Relaxed structures: ScAgS2

In ScAgS2, every S atom was replaced by O, Se or Te. Each began in the structure of ScAgS2, and the atoms and the lattice relaxed within its symmetry.

ScAgO2 (R3m), unstable to distortion according to a learned potential, relaxed in PBEsol (GPAW):
{"group": "R3m", "cell": {"a": 3.139, "c": 18.129}, "sites": [["Ag", "3a", 0, 0, 0.1585], ["O", "3a", 0, 0, 0.2758], ["O", "3a", 0, 0, 0.7268], ["Sc", "3a", 0, 0, 0.9979]]}

ScAgSe2 (R3m), relaxed in PBEsol (GPAW):
{"group": "R3m", "cell": {"a": 3.885, "c": 21.037}, "sites": [["Ag", "3a", 0, 0, 0.1476], ["Sc", "3a", 0, 0, 0.0012], ["Se", "3a", 0, 0, 0.267], ["Se", "3a", 0, 0, 0.7432]]}

ScAgTe2 (R3m), relaxed in PBEsol (GPAW):
{"group": "R3m", "cell": {"a": 4.206, "c": 21.918}, "sites": [["Ag", "3a", 0, 0, 0.1435], ["Sc", "3a", 0, 0, 0.0026], ["Te", "3a", 0, 0, 0.2655], ["Te", "3a", 0, 0, 0.7474]]}

ScAgSe2 (R3m), held on the lattice of ScAgS2, relaxed in PBEsol (GPAW):
{"group": "R3m", "cell": {"a": 3.702, "c": 20.284}, "sites": [["Ag", "3a", 0, 0, 0.852], ["Sc", "3a", 0, 0, 0.9985], ["Se", "3a", 0, 0, 0.2561], ["Se", "3a", 0, 0, 0.7345]]}
